Orthorhombic HfWSi4 from first principles

This crystal was built from TiWSi4 (Amm2; itself made from TiSi2 by substitution) by replacing Ti by Hf.

Method
We optimised the atoms and lattice with plane-wave PBE in VASP, keeping the symmetry. For comparison we relaxed it with the machine-learned potential PET-OMat-S.

Computing times, on virtual CPUs of a shared server
Method | k-points | One run
PBE (VASP) | 11×10×11 | not given
r2SCAN (GPAW) | 11×10×11 | 8.9 min on 8 CPUs
PET-OMat-S | n/a | under 1 s on 1 CPU
One run is the wall time to compute the 6-atom cell from scratch, at fixed geometry with those k-points, plus any analysis of its bands, orbitals and charges, which differs between methods.

A machine-learned potential finds that this structure, once disturbed, distorts and gains at least 16 meV per atom. The density of states is a broadened average over interpolated bands, and can be 20% or more from the value at the Fermi level itself.

Properties
Property | PBE | PET-OMat-S
Formation energy (eV/atom) | −0.206 | −0.216
Volume per atom (Å³) | 15.23 | 15.21
Bulk modulus (GPa) | n/a | 151
Density of states at E_F (states/eV per atom) | 0.46 | n/a

It has no band gap in PBE, and the states at the Fermi level are mainly W d and Hf d.

Stability
At 0 K, PET-OMat-S finds it unstable, with imaginary vibration in a supercell of 48 atoms (down to 154i cm⁻¹).

Structure
The crystal is orthorhombic (Amm2). Its primitive cell in extended XYZ format, in Å:
6
Lattice="-3.4491 0 0 0 -3.9547 0 1.7245 0 6.6989" pbc="T T T"
Si 0 -1.977 5.79
Si -1.725 0 0.648
Si -1.725 -1.977 3.574
Si 0 0 3.377
Hf 0 -1.977 1.381
W -1.725 0 5.328